Relaxed structures: ScAgSeTe

Hydrostatic pressure was applied to ScAgSeTe. The atoms and the lattice relaxed at each pressure.

ScAgSeTe (R-3m), relaxed in r2SCAN+SOC (our DFT code):
{"group": "R-3m", "cell": {"a": 4.432, "c": 35.07}, "sites": [["Ag", "6c", 0, 0, 0.1873], ["Sc", "6c", 0, 0, 0.385], ["Se", "6c", 0, 0, 0.304], ["Te", "6c", 0, 0, 0.106]]}

ScAgSeTe (R-3m), relaxed in LDA (CP2K):
{"group": "R-3m", "cell": {"a": 4.335, "c": 34.384}, "sites": [["Ag", "6c", 0, 0, 0.1875], ["Sc", "6c", 0, 0, 0.3857], ["Se", "6c", 0, 0, 0.3046], ["Te", "6c", 0, 0, 0.1056]]}

ScAgSeTe (R-3m), at 0.5 GPa, relaxed in r2SCAN (our DFT code):
{"group": "R-3m", "cell": {"a": 4.419, "c": 34.981}, "sites": [["Ag", "6c", 0, 0, 0.1873], ["Sc", "6c", 0, 0, 0.3851], ["Se", "6c", 0, 0, 0.304], ["Te", "6c", 0, 0, 0.1059]]}

ScAgSeTe (R-3m), at 0.5 GPa, relaxed in PBEsol (our DFT code):
{"group": "R-3m", "cell": {"a": 4.367, "c": 34.353}, "sites": [["Ag", "6c", 0, 0, 0.1879], ["Sc", "6c", 0, 0, 0.3858], ["Se", "6c", 0, 0, 0.3043], ["Te", "6c", 0, 0, 0.1061]]}

ScAgSeTe (R-3m), at 0.5 GPa, relaxed in r2SCAN+SOC (our DFT code):
{"group": "R-3m", "cell": {"a": 4.419, "c": 34.994}, "sites": [["Ag", "6c", 0, 0, 0.1873], ["Sc", "6c", 0, 0, 0.3851], ["Se", "6c", 0, 0, 0.304], ["Te", "6c", 0, 0, 0.1059]]}

ScAgSeTe (R-3m), at 0.5 GPa, relaxed in LDA (CP2K):
{"group": "R-3m", "cell": {"a": 4.324, "c": 34.325}, "sites": [["Ag", "6c", 0, 0, 0.1875], ["Sc", "6c", 0, 0, 0.3858], ["Se", "6c", 0, 0, 0.3047], ["Te", "6c", 0, 0, 0.1056]]}

ScAgSeTe (R-3m), at 1 GPa, relaxed in r2SCAN (our DFT code):
{"group": "R-3m", "cell": {"a": 4.407, "c": 34.906}, "sites": [["Ag", "6c", 0, 0, 0.1874], ["Sc", "6c", 0, 0, 0.3852], ["Se", "6c", 0, 0, 0.304], ["Te", "6c", 0, 0, 0.1059]]}

ScAgSeTe (R-3m), at 1 GPa, relaxed in PBEsol (our DFT code):
{"group": "R-3m", "cell": {"a": 4.355, "c": 34.282}, "sites": [["Ag", "6c", 0, 0, 0.188], ["Sc", "6c", 0, 0, 0.386], ["Se", "6c", 0, 0, 0.3044], ["Te", "6c", 0, 0, 0.1061]]}

ScAgSeTe (R-3m), at 1 GPa, relaxed in r2SCAN+SOC (our DFT code):
{"group": "R-3m", "cell": {"a": 4.406, "c": 34.918}, "sites": [["Ag", "6c", 0, 0, 0.1873], ["Sc", "6c", 0, 0, 0.3852], ["Se", "6c", 0, 0, 0.304], ["Te", "6c", 0, 0, 0.1059]]}

ScAgSeTe (R-3m), at 1 GPa, relaxed in LDA (CP2K):
{"group": "R-3m", "cell": {"a": 4.314, "c": 34.261}, "sites": [["Ag", "6c", 0, 0, 0.1875], ["Sc", "6c", 0, 0, 0.3859], ["Se", "6c", 0, 0, 0.3047], ["Te", "6c", 0, 0, 0.1055]]}

ScAgSeTe (R-3m), at 1.5 GPa, relaxed in r2SCAN (our DFT code):
{"group": "R-3m", "cell": {"a": 4.395, "c": 34.833}, "sites": [["Ag", "6c", 0, 0, 0.1874], ["Sc", "6c", 0, 0, 0.3854], ["Se", "6c", 0, 0, 0.3041], ["Te", "6c", 0, 0, 0.1059]]}

ScAgSeTe (R-3m), at 1.5 GPa, relaxed in PBEsol (our DFT code):
{"group": "R-3m", "cell": {"a": 4.344, "c": 34.213}, "sites": [["Ag", "6c", 0, 0, 0.188], ["Sc", "6c", 0, 0, 0.3861], ["Se", "6c", 0, 0, 0.3044], ["Te", "6c", 0, 0, 0.106]]}

ScAgSeTe (R-3m), at 1.5 GPa, relaxed in r2SCAN+SOC (our DFT code):
{"group": "R-3m", "cell": {"a": 4.394, "c": 34.844}, "sites": [["Ag", "6c", 0, 0, 0.1874], ["Sc", "6c", 0, 0, 0.3854], ["Se", "6c", 0, 0, 0.3041], ["Te", "6c", 0, 0, 0.1059]]}

ScAgSeTe (R-3m), at 1.5 GPa, relaxed in LDA (CP2K):
{"group": "R-3m", "cell": {"a": 4.304, "c": 34.199}, "sites": [["Ag", "6c", 0, 0, 0.1875], ["Sc", "6c", 0, 0, 0.386], ["Se", "6c", 0, 0, 0.3048], ["Te", "6c", 0, 0, 0.1055]]}
